Tetragonal Cs4NaLiSb2Cl12 from first principles

This crystal was modelled from Cs2LiSbCl6 (Fm-3m) by rearranging the Li and Sb atoms into a pattern of space group P4/mmm, then replacing 50% of the Li by Na in an ordered pattern.

Structure relaxed by PBEsol in the program GPAW. Also run on that structure: the hybrid HSE06@PBE (GPAW). Relaxed separately: the machine-learned potential MACE-MPA-0.

Computing times, on virtual CPUs of a shared server
Method | k-points | One run
PBEsol (GPAW) | 3×3×3 | 5.8 min on 6 CPUs
r2SCAN (VASP) | 3×3×3 | not given
HSE06@PBE (GPAW) | 2×2×2 | 9.4 min on 6 CPUs
MACE-MPA-0 | n/a | under 1 s on 1 CPU
One run is the wall time to compute the 20-atom cell from scratch, at fixed geometry with those k-points, plus any analysis of its bands, orbitals and charges, which differs between methods.

The crystal is tetragonal (I4/mmm). Its primitive cell in POSCAR format:
Cs4NaLiSb2Cl12
1.0
-5.2813 -5.3047 -5.3047
-5.2813 -5.3047 5.3047
-5.2813 5.3047 5.3047
Na Li Sb Cl Cs
1 1 2 12 4
Direct
0 0 0
0.5 0 0.5
0 0.5 0.5
0.5 0.5 0
0.2658 0 0.2658
0.7342 0 0.7342
0.25 0.5 0.75
0.75 0.5 0.25
0.7551 0.7449 0.5
0.256 0.744 0
0.2449 0.2551 0.5
0.744 0.256 0
0.5 0.2551 0.2449
0 0.256 0.744
0 0.744 0.256
0.5 0.7449 0.7551
0.5 0 0
0 0 0.5
0 0.5 0
0.5 0.5 0.5

Property | Method and value
Band gap (eV) | PBEsol gives 1.02, HSE06@PBE gives 1.70
Formation energy (eV/atom) | PBEsol gives −1.597, MACE-MPA-0 gives −1.652
Volume per atom (Å³) | PBEsol gives 29.72, MACE-MPA-0 gives 32.71
Bulk modulus (GPa) | MACE-MPA-0 gives 15
Harmonic-mean electron mass (m_e) | PBEsol gives 0.224
Harmonic-mean hole mass (m_e) | PBEsol gives 0.33

In PBEsol the gap is indirect; the valence edge is mainly Cl p and Sb s; the conduction edge is mainly Sb p.

At 0 K, MACE-MPA-0 finds it unstable, with imaginary vibration at the zone centre (down to 76i cm⁻¹).